Monoclinic BaAu2As2 from first principles

BaAu2As2 was derived from BaAu2Sb2 (P21/m) by replacing Sb by Pb, then replacing Pb by As.

How was it computed?
r2SCAN: meta-GGA DFT (VASP), gave the structure
PBEsol: plane-wave DFT (VASP), relaxed for itself
PET-OMat-S: machine-learned potential, relaxed for itself

Computing times, on virtual CPUs of a shared Intel Xeon server
Method | k-points | One run
r2SCAN (VASP) | 7×7×3 | not given
r2SCAN (GPAW) | 7×7×3 | 3.2 min on 8 CPUs
PBEsol (VASP) | 7×7×3 | not given
r2SCAN+rVV10 (VASP) | 7×7×3 | not given
r2SCAN-L (VASP) | 7×7×3 | not given
PET-OMat-S | n/a | under 1 s on 1 CPU
One run is the wall time to compute the 10-atom cell from scratch, at fixed geometry with those k-points, plus any analysis of its bands, orbitals and charges, which differs between methods.

The density of states is a broadened average over interpolated bands, and can be 20% or more from the value at the Fermi level itself.

Where are the atoms?
The crystal is monoclinic (P21/m). Its primitive cell in extended XYZ format, in Å:
10
Lattice="4.7924 0 0.0317 0 4.6853 0 -0.1119 0 10.3243" pbc="T T T"
As 1.309 3.514 9.014
As 3.372 1.171 1.342
As 3.543 3.514 5.196
As 1.137 1.171 5.16
Ba 1.19 3.514 2.594
Ba 3.49 1.171 7.762
Au 1.121 3.514 6.387
Au 3.559 1.171 3.969
Au 3.826 3.514 0.091
Au 0.855 1.171 10.265

What does the calculation predict?
Property | r2SCAN | PBEsol | PET-OMat-S
Formation energy (eV/atom) | −0.633 | −0.594 | −0.560
Volume per atom (Å³) | 23.18 | 22.41 | 23.81
Bulk modulus (GPa) | n/a | n/a | 68
Density of states at E_F (states/eV per atom) | 0.39 | 0.38 | n/a

It has no band gap in r2SCAN, and the states at the Fermi level are mainly As p and Au d.

What is known of its stability?
At 0 K, PET-OMat-S finds no imaginary vibration in a supercell of 40 atoms.